Relaxed structures: LiBaInCl6

The amount of Se in LiBaInCl6 was varied, by putting it in place of one Cl atom in cells of 27 and 9 atoms. In each cell the atoms and the lattice relaxed.

LiBaInCl6 (P312), relaxed in r2SCAN:
{"group": "P312", "cell": {"a": 6.632, "c": 6.65}, "sites": [["Ba", "1d", "1/3", "2/3", 0.5], ["Cl", "6l", 0.3379, 0.0392, 0.7818], ["In", "1e", "2/3", "1/3", 0], ["Li", "1a", 0, 0, 0]]}

LiBaInCl6 (P312), relaxed in r2SCAN+rVV10:
{"group": "P312", "cell": {"a": 6.589, "c": 6.576}, "sites": [["Ba", "1d", "1/3", "2/3", 0.5], ["Cl", "6l", 0.3359, 0.0403, 0.7792], ["In", "1e", "2/3", "1/3", 0], ["Li", "1a", 0, 0, 0]]}

Se substituting for Cl in LiBaInCl6 (P312), 5.56% Se, spin-polarized, relaxed in r2SCAN:
27
Lattice="6.6656 0.2681 6.2617 -3.5805 5.6817 6.7411 -3.8078 -5.5571 6.5105" pbc="T T T"
Se 2.129 0.544 4.551
Cl -1.261 -1.826 5.037
Cl -1.767 1.623 5.332
Li -0.73 -0.107 6.748
Cl 4.793 0.572 7.694
Cl -2.415 -3.896 7.844
Cl 1.342 1.465 7.766
Cl 0.402 -1.884 7.966
Cl -2.721 0.172 8.197
Cl -2.647 3.769 8.225
Ba 2.946 -1.093 9.464
Ba 0 3.411 9.753
Ba -3.872 -2.2 9.966
Cl 1.849 -3.322 11.338
Cl -1.329 -1.396 11.483
Cl 1.517 0.817 11.513
Cl 2.251 4.229 11.608
Cl -5.026 0.194 11.704
Cl -1.804 2.062 11.815
In -0.321 -3.429 12.646
Li -7.205 0.24 13.134
In -3.929 1.929 13.142
In 2.855 2.298 13.128
Li -0.567 0.37 13.169
Cl 0.317 -1.635 14.358
Cl 0.763 2.253 14.51
Cl -2.713 0.262 14.591

Se substituting for Cl in LiBaInCl6 (P312), 5.56% Se, spin-polarized, relaxed in PBEsol:
27
Lattice="6.6102 0.016 6.4751 -3.4535 5.7111 6.6374 -3.396 -5.5801 6.5525" pbc="T T T"
Se 1.995 0.147 4.962
Cl -1.04 -1.876 5.117
Cl -1.455 1.79 5.225
Li -3.336 -5.515 6.636
Li -0.245 0.105 6.566
Cl 0.96 -1.801 7.712
Cl 4.654 0.348 8.04
Cl -1.991 -3.889 8.103
Cl -2.263 0.269 8.074
Cl 1.275 1.513 8.053
Cl -2.573 3.823 8.154
Ba 0.041 3.628 9.717
Ba -3.556 -1.863 9.819
Ba 3.191 -1.685 9.752
Cl -1.041 -1.828 11.554
Cl -1.471 1.769 11.612
Cl 2.108 -3.734 11.699
Cl 1.904 0.361 11.678
Cl -4.719 0.229 11.778
Cl 2.253 3.926 11.774
In -0.088 -3.745 12.992
Li -0.213 0.111 13.063
In -3.498 1.958 13.107
In 3.095 2.013 13.179
Cl 0.589 -1.808 14.483
Cl -2.244 0.336 14.571
Cl 1.042 1.82 14.611

Se substituting for Cl in LiBaInCl6 (P312), 5.56% Se, spin-polarized, relaxed in r2SCAN+rVV10:
27
Lattice="6.6182 0.1741 6.0748 -3.689 5.5738 6.6019 -3.8378 -5.4945 6.4576" pbc="T T T"
Se 2.073 0.436 4.398
Cl -1.233 -1.838 4.933
Cl -1.928 1.513 5.2
Li -0.78 -0.157 6.654
Cl 4.796 0.564 7.508
Cl 1.281 1.359 7.532
Cl -2.417 -3.875 7.739
Cl 0.347 -1.909 7.906
Cl -2.796 0.135 8.112
Cl -2.785 3.726 8.1
Ba 2.929 -1.071 9.26
Ba -0.137 3.216 9.5
Ba -3.994 -2.304 9.813
Cl 1.809 -3.318 11.095
Cl -1.448 -1.428 11.228
Cl 1.325 0.672 11.277
Cl 2.094 4.062 11.317
Cl -5.158 0.094 11.485
Cl -1.922 1.985 11.615
In -0.376 -3.434 12.351
Li -7.329 0.211 12.893
In -4.042 1.815 12.917
In 2.685 2.136 12.861
Li -0.72 0.305 12.953
Cl 0.166 -1.661 14.103
Cl 0.611 2.121 14.263
Cl -2.844 0.145 14.36

Se substituting for Cl in LiBaInCl6 (P312), 5.56% Se, spin-polarized, relaxed in HSE06:
27
Lattice="6.6827 0.2743 6.3791 -3.5147 5.7363 6.791 -3.7415 -5.6001 6.5479" pbc="T T T"
Se 2.162 0.59 4.642
Cl -1.225 -1.83 5.093
Cl -1.641 1.678 5.398
Li -0.688 -0.098 6.79
Cl 4.756 0.529 7.813
Cl -2.37 -3.903 7.895
Cl 1.356 1.538 7.899
Cl 0.484 -1.865 7.977
Cl -2.646 0.184 8.224
Cl -2.572 3.781 8.266
Ba 2.988 -1.201 9.612
Ba 0.068 3.529 9.863
Ba -3.757 -2.141 10.043
Cl 1.892 -3.39 11.508
Cl -1.237 -1.431 11.647
Cl 1.67 0.819 11.643
Cl -4.913 0.243 11.814
Cl 2.338 4.25 11.763
Cl -1.693 2.066 11.906
In -0.268 -3.468 12.85
In -3.819 1.98 13.243
Li -7.104 0.232 13.25
Li -0.455 0.357 13.276
In 2.966 2.319 13.262
Cl 0.434 -1.666 14.514
Cl 0.872 2.25 14.634
Cl -2.598 0.327 14.705

Se substituting for Cl in LiBaInCl6 (P312), 16.7% Se, spin-polarized, relaxed in r2SCAN:
9
Lattice="-0.1413 -0.1107 5.7665 6.9153 -0.2564 -0.1157 3.2434 5.9162 -0.1739" pbc="T T T"
Li 3.23 5.71 -0.032
Cl 4.911 0.357 1.289
Cl 1.484 1.233 1.543
Cl 3.802 3.76 1.464
Ba 6.86 3.554 1.833
Se 2.168 -0.115 4.19
Cl 8.761 3.504 4.415
Cl 5.525 2.34 4.554
In 3.258 1.798 5.534

Se substituting for Cl in LiBaInCl6 (P312), 16.7% Se, spin-polarized, relaxed in PBEsol:
9
Lattice="-0.1268 -0.1052 5.5453 6.8551 -0.2078 -0.0946 3.2551 5.8763 -0.154" pbc="T T T"
Li 3.25 5.672 -0.028
Cl 4.915 0.412 1.303
Cl 3.795 3.748 1.454
Cl 1.495 1.203 1.585
Ba 6.839 3.599 1.659
Se 2.136 -0.131 4.041
Cl 5.529 2.356 4.348
Cl 8.644 3.547 4.295
In 3.268 1.795 5.304

Se substituting for Cl in LiBaInCl6 (P312), 16.7% Se, spin-polarized, relaxed in r2SCAN+rVV10:
9
Lattice="-0.1191 -0.0808 5.6129 6.8487 -0.1767 -0.0873 3.2797 5.8955 -0.1256" pbc="T T T"
Li 3.252 5.744 -0.029
Cl 4.911 0.45 1.358
Cl 3.788 3.788 1.473
Cl 1.504 1.221 1.587
Ba 6.843 3.642 1.714
Se 2.173 -0.109 4.131
Cl 5.547 2.318 4.413
Cl 8.682 3.616 4.353
In 3.278 1.842 5.406
